Relaxed structures: SnTeS4

In a sheet of SnTeS4, one Sn atom in 12 was replaced by Ta or Bi. All runs used one cell of 72 atoms, in which the atoms and the in-plane lattice relaxed.

Ta substituting for Sn in a sheet of SnTeS4, 1 in 12, spin-polarized, relaxed in r2SCAN:
72
Lattice="11.222 -13.0318 0 11.222 13.0318 0 0 0 16.1042" pbc="T T F"
S 11.222 -8.613 6.538
S 3.79 -2.16 6.526
S 18.654 -2.16 6.526
S 7.434 -2.129 6.542
S 11.222 -2.091 6.549
S 15.01 -2.129 6.542
S 7.531 4.441 6.518
S 11.222 4.42 6.522
S 14.913 4.441 6.518
S 7.577 -8.589 6.557
S 14.867 -8.589 6.557
S 5.621 -5.51 6.57
S 9.365 -5.483 6.596
S 13.079 -5.483 6.596
S 16.823 -5.51 6.57
S 1.795 1 6.644
S 5.639 1.016 6.584
S 9.343 0.992 6.564
S 13.101 0.992 6.564
S 16.805 1.016 6.584
S 20.649 1 6.644
S 9.363 7.546 6.577
S 13.081 7.546 6.577
S 11.222 11.056 6.603
Te 9.346 -9.757 8.041
Te 13.098 -9.757 8.041
Te 5.618 -3.227 8.023
Te 16.826 -3.227 8.023
Te 9.357 3.278 8.022
Te 13.087 3.278 8.022
Sn 7.478 6.506 8.031
Sn 11.222 6.524 8.049
Sn 14.966 6.506 8.031
Sn 7.478 -6.506 8.073
Sn 11.222 -6.524 8.056
Sn 14.966 -6.506 8.073
Te 9.357 -3.278 8.082
Te 13.087 -3.278 8.082
Ta 0 0 8.052
Sn 3.744 0 8.052
Sn 7.496 0 8.052
Sn 11.222 0 8.052
Sn 14.948 0 8.052
Sn 18.7 0 8.052
Te 5.618 3.227 8.081
Te 16.826 3.227 8.081
Te 9.346 9.757 8.063
Te 13.098 9.757 8.063
S 11.222 -11.056 9.501
S 9.363 -7.546 9.527
S 13.081 -7.546 9.527
S 1.795 -1 9.461
S 5.639 -1.016 9.521
S 9.343 -0.992 9.54
S 13.101 -0.992 9.54
S 16.805 -1.016 9.521
S 20.649 -1 9.461
S 5.621 5.51 9.534
S 9.365 5.483 9.508
S 13.079 5.483 9.508
S 16.823 5.51 9.534
S 7.577 8.589 9.547
S 14.867 8.589 9.547
S 7.531 -4.441 9.586
S 11.222 -4.42 9.582
S 14.913 -4.441 9.586
S 7.434 2.129 9.562
S 11.222 2.091 9.555
S 15.01 2.129 9.562
S 3.79 2.16 9.578
S 18.654 2.16 9.578
S 11.222 8.613 9.566

Ta substituting for Sn in a sheet of SnTeS4, 1 in 12, spin-polarized, relaxed in PBEsol:
72
Lattice="11.136 -12.8905 0 11.136 12.8905 0 0 0 16.1042" pbc="T T F"
S 7.479 -8.512 6.544
S 11.136 -8.512 6.52
S 14.793 -8.512 6.544
S 3.726 -2.144 6.521
S 7.407 -2.105 6.535
S 11.136 -2.09 6.536
S 14.865 -2.105 6.535
S 18.546 -2.144 6.521
S 7.442 4.369 6.511
S 11.136 4.382 6.516
S 14.83 4.369 6.511
S 5.571 -5.446 6.561
S 9.279 -5.425 6.576
S 12.993 -5.425 6.576
S 16.701 -5.446 6.561
S 1.76 0.984 6.634
S 5.595 1.006 6.567
S 9.28 0.989 6.556
S 12.992 0.989 6.556
S 16.677 1.006 6.567
S 20.513 0.984 6.634
S 9.283 7.472 6.575
S 12.989 7.472 6.575
S 11.136 10.909 6.614
Te 9.275 -9.658 8.04
Te 12.997 -9.658 8.04
Sn 11.136 -6.448 8.045
Te 5.571 -3.209 8.045
Te 16.701 -3.209 8.045
Te 9.283 3.229 8.032
Te 12.989 3.229 8.032
Sn 7.419 6.432 8.037
Sn 14.853 6.432 8.037
Sn 7.419 -6.432 8.067
Sn 14.853 -6.432 8.067
Te 9.283 -3.229 8.072
Te 12.989 -3.229 8.072
Ta 0 0 8.052
Sn 3.714 0 8.052
Sn 7.435 0 8.052
Sn 11.136 0 8.052
Sn 14.837 0 8.052
Sn 18.558 0 8.052
Te 5.571 3.209 8.059
Te 16.701 3.209 8.059
Sn 11.136 6.448 8.059
Te 9.275 9.658 8.064
Te 12.997 9.658 8.064
S 11.136 -10.909 9.49
S 9.283 -7.472 9.529
S 12.989 -7.472 9.529
S 1.76 -0.984 9.47
S 5.595 -1.006 9.537
S 9.28 -0.989 9.548
S 12.992 -0.989 9.548
S 16.677 -1.006 9.537
S 20.513 -0.984 9.47
S 5.571 5.446 9.543
S 9.279 5.425 9.528
S 12.993 5.425 9.528
S 16.701 5.446 9.543
S 7.442 -4.369 9.594
S 11.136 -4.382 9.588
S 14.83 -4.369 9.594
S 3.726 2.144 9.583
S 7.407 2.105 9.569
S 11.136 2.09 9.568
S 14.865 2.105 9.569
S 18.546 2.144 9.583
S 7.479 8.512 9.56
S 11.136 8.512 9.584
S 14.793 8.512 9.56

Bi substituting for Sn in a sheet of SnTeS4, 1 in 12, spin-polarized, relaxed in r2SCAN:
72
Lattice="11.247 -13.0417 0 11.247 13.0417 0 0 0 16.1042" pbc="T T F"
S 11.247 10.738 6.444
S 3.754 -2.104 6.528
S 18.74 -2.104 6.528
S 2.09 1.133 6.543
S 20.404 1.133 6.543
S 7.454 4.45 6.511
S 15.04 4.45 6.511
S 11.247 4.471 6.487
S 9.345 7.52 6.533
S 13.149 7.52 6.533
S 7.509 -8.59 6.556
S 11.247 -8.604 6.568
S 14.985 -8.59 6.556
S 5.661 -5.485 6.589
S 9.391 -5.475 6.625
S 13.103 -5.475 6.625
S 16.833 -5.485 6.589
S 7.536 -2.153 6.559
S 11.247 -2.181 6.573
S 14.958 -2.153 6.559
S 5.698 0.992 6.577
S 9.405 0.961 6.554
S 13.089 0.961 6.554
S 16.796 0.992 6.577
Te 5.665 3.281 8.035
Te 9.392 3.291 8.018
Te 13.102 3.291 8.018
Te 16.829 3.281 8.035
Sn 7.503 6.535 8.024
Sn 14.991 6.535 8.024
Sn 11.247 6.555 7.993
Te 9.351 9.802 8.02
Te 13.143 9.802 8.02
Te 9.351 -9.802 8.084
Te 13.143 -9.802 8.084
Sn 11.247 -6.555 8.111
Sn 7.503 -6.535 8.08
Sn 14.991 -6.535 8.08
Te 5.665 -3.281 8.069
Te 9.392 -3.291 8.086
Te 13.102 -3.291 8.086
Te 16.829 -3.281 8.069
Bi 0 0 8.052
Sn 3.824 0 8.052
Sn 7.555 0 8.052
Sn 11.247 0 8.052
Sn 14.939 0 8.052
Sn 18.67 0 8.052
S 5.698 -0.992 9.527
S 16.796 -0.992 9.527
S 7.536 2.153 9.545
S 11.247 2.181 9.531
S 14.958 2.153 9.545
S 5.661 5.485 9.515
S 9.391 5.475 9.479
S 13.103 5.475 9.479
S 16.833 5.485 9.515
S 7.509 8.59 9.548
S 11.247 8.604 9.536
S 14.985 8.59 9.548
S 9.345 -7.52 9.571
S 13.149 -7.52 9.571
S 11.247 -4.471 9.617
S 7.454 -4.45 9.593
S 15.04 -4.45 9.593
S 2.09 -1.133 9.561
S 20.404 -1.133 9.561
S 9.405 -0.961 9.55
S 13.089 -0.961 9.55
S 3.754 2.104 9.576
S 18.74 2.104 9.576
S 11.247 -10.738 9.66

Bi substituting for Sn in a sheet of SnTeS4, 1 in 12, spin-polarized, relaxed in PBEsol:
72
Lattice="11.1645 -12.8902 0 11.1645 12.8902 0 0 0 16.1042" pbc="T T F"
S 11.164 10.597 6.448
S 7.445 -8.514 6.543
S 11.164 -8.54 6.542
S 14.884 -8.514 6.543
S 3.736 -2.097 6.522
S 7.456 -2.107 6.53
S 11.164 -2.105 6.534
S 14.873 -2.107 6.53
S 18.593 -2.097 6.522
S 2.065 1.108 6.524
S 20.264 1.108 6.524
S 7.439 4.372 6.524
S 11.164 4.382 6.515
S 14.89 4.372 6.524
S 5.602 -5.436 6.571
S 9.317 -5.431 6.576
S 13.012 -5.431 6.576
S 16.727 -5.436 6.571
S 5.635 0.999 6.573
S 9.322 0.989 6.557
S 13.007 0.989 6.557
S 16.694 0.999 6.573
S 9.291 7.433 6.551
S 13.038 7.433 6.551
Te 9.316 3.236 8.047
Te 13.013 3.236 8.047
Sn 7.448 6.448 8.044
Sn 14.881 6.448 8.044
Sn 11.164 6.46 8.037
Te 9.291 9.673 8.035
Te 13.038 9.673 8.035
Te 9.291 -9.673 8.069
Te 13.038 -9.673 8.069
Sn 11.164 -6.46 8.067
Sn 7.448 -6.448 8.06
Sn 14.881 -6.448 8.06
Te 5.605 -3.231 8.054
Te 9.316 -3.236 8.058
Te 13.013 -3.236 8.058
Te 16.724 -3.231 8.054
Bi 0 0 8.052
Sn 3.774 0 8.052
Sn 7.481 0 8.052
Sn 11.164 0 8.052
Sn 14.848 0 8.052
Sn 18.555 0 8.052
Te 5.605 3.231 8.051
Te 16.724 3.231 8.051
S 5.635 -0.999 9.531
S 9.322 -0.989 9.547
S 13.007 -0.989 9.547
S 16.694 -0.999 9.531
S 5.602 5.436 9.534
S 9.317 5.431 9.528
S 13.012 5.431 9.528
S 16.727 5.436 9.534
S 9.291 -7.433 9.553
S 13.038 -7.433 9.553
S 7.439 -4.372 9.58
S 11.164 -4.382 9.589
S 14.89 -4.372 9.58
S 2.065 -1.108 9.58
S 20.264 -1.108 9.58
S 3.736 2.097 9.582
S 7.456 2.107 9.574
S 11.164 2.105 9.57
S 14.873 2.107 9.574
S 18.593 2.097 9.582
S 7.445 8.514 9.561
S 11.164 8.54 9.562
S 14.884 8.514 9.561
S 11.164 -10.597 9.656
